YRu4Al8 (I4/mmm)

This crystal was modelled from YFe4Al8 (I4/mmm) by replacing Fe by Ru.

PBEsol: plane-wave DFT (GPAW), gave the structure
PET-OMat-S: machine-learned potential, relaxed for itself

Computing times, on virtual CPUs of a shared server
Method | k-points | One run
PBEsol (GPAW) | 7×7×7 | 2.5 min on 8 CPUs
r2SCAN (VASP) | 7×7×7 | not given
PET-OMat-S | n/a | under 1 s on 1 CPU
One run is the wall time to compute the 13-atom cell from scratch, at fixed geometry with those k-points, plus any analysis of its bands, orbitals and charges, which differs between methods.

The density of states is a broadened average over interpolated bands, and can be 20% or more from the value at the Fermi level itself.

Property | PBEsol | PET-OMat-S
Formation energy (eV/atom) | −0.533 | −0.542
Volume per atom (Å³) | 15.57 | 15.98
Bulk modulus (GPa) | n/a | 135
Density of states within 0.4 eV of E_F (states/eV per atom) | 0.72 | n/a

It has no band gap in PBEsol, and the states at the Fermi level are mainly Ru d.

At 0 K, PET-OMat-S finds no imaginary vibration at the zone centre.

Tetragonal, I4/mmm (No. 139), with a = 8.626 Å, c = 5.442 Å
Al 8i (0, 0.338, 0), 8j (0, 0.224, 1/2)
Ru 8f (1/4, 1/4, 1/4)
Y 2a (0, 0, 0)